Relaxed structures: MoW2N3

Biaxial strain was applied to MoW2N3 in the (11-20) plane. Positive strain is tensile. Indices refer to the conventional cell of the ordered crystal (P-62c). On the hexagonal axes of the simpler crystal in which Mo and W aren't told apart, (11-20) is of the type {10-10}. The atoms and the rest of the lattice relaxed, so that the only stress is the imposed one.

MoW2N3 (P-62c), relaxed in TPSS (VASP):
{"group": "P-62c", "cell": {"a": 4.943, "c": 5.795}, "sites": [["Mo", "2c", "1/3", "2/3", 0.25], ["N", "6g", 0, 0.6699, 0], ["W", "2b", 0, 0, 0.25], ["W", "2d", "1/3", "2/3", 0.75]]}

MoW2N3 (P-62c), -1% biaxial strain in the (11-20) plane, relaxed in PBEsol (VASP):
{"group": "Ama2", "cell": {"a": 5.663, "b": 8.456, "c": 4.967}, "sites": [["Mo", "4b", 0.25, 0.3333, 0.3335], ["N", "4a", 0, 0, 0.6636], ["N", "8c", 0.0001, 0.3346, 0.6676], ["W", "4b", 0.25, 0.0002, 0.3338], ["W", "4b", 0.25, 0.1665, 0.8339]]}

MoW2N3 (P-62c), +1% biaxial strain in the (11-20) plane, relaxed in PBEsol (VASP) (doubtful: the cell's symmetry or starting geometry may have kept it from a lower structure):
{"group": "Cc", "cell": {"a": 4.897, "b": 8.627, "c": 5.777, "beta": 90.01}, "sites": [["Mo", "4a", 0.3334, 0.3334, 0.2502], ["N", "4a", 0.0024, 0, 0.9996], ["N", "4a", 0.4983, 0.1652, 0.0003], ["N", "4a", 0.4984, 0.1652, 0.5001], ["W", "4a", 0.3337, 0.0002, 0.7497], ["W", "4a", 0.3338, 0.3332, 0.7502]]}

MoW2N3 (P-62c), +2% biaxial strain in the (11-20) plane, relaxed in PBEsol (VASP):
{"group": "Cc", "cell": {"a": 4.865, "b": 8.712, "c": 5.835, "beta": 90.9}, "sites": [["Mo", "4a", 0.3342, 0.3285, 0.2598], ["N", "4a", 0.0064, 0.0012, 0.9739], ["N", "4a", 0.4962, 0.1667, 0.011], ["N", "4a", 0.4986, 0.1672, 0.5128], ["W", "4a", 0.332, 0.0008, 0.7348], ["W", "4a", 0.3326, 0.3318, 0.7578]]}

MoW2N3 (P-62c), +2% biaxial strain in the (11-20) plane, relaxed in TPSS (VASP):
{"group": "Cc", "cell": {"a": 4.877, "b": 8.733, "c": 5.911, "beta": 90.73}, "sites": [["Mo", "4a", 0.335, 0.3294, 0.2595], ["N", "4a", 0.0058, 0.0002, 0.9776], ["N", "4a", 0.4962, 0.1663, 0.0091], ["N", "4a", 0.4982, 0.1666, 0.5108], ["W", "4a", 0.3321, 0.0001, 0.2354], ["W", "4a", 0.3327, 0.3315, 0.7576]]}

MoW2N3 (P-62c), +2% biaxial strain in the (11-20) plane, other dimensions held, relaxed in PBEsol (VASP):
{"group": "Cc", "cell": {"a": 4.931, "b": 8.712, "c": 5.835, "beta": 90.0}, "sites": [["Mo", "4a", 0.3344, 0.3286, 0.2594], ["N", "4a", 0.0057, 0.0013, 0.9751], ["N", "4a", 0.4966, 0.1668, 0.0107], ["N", "4a", 0.4994, 0.1675, 0.5126], ["W", "4a", 0.3315, 0.001, 0.7351], ["W", "4a", 0.3324, 0.3324, 0.757]]}
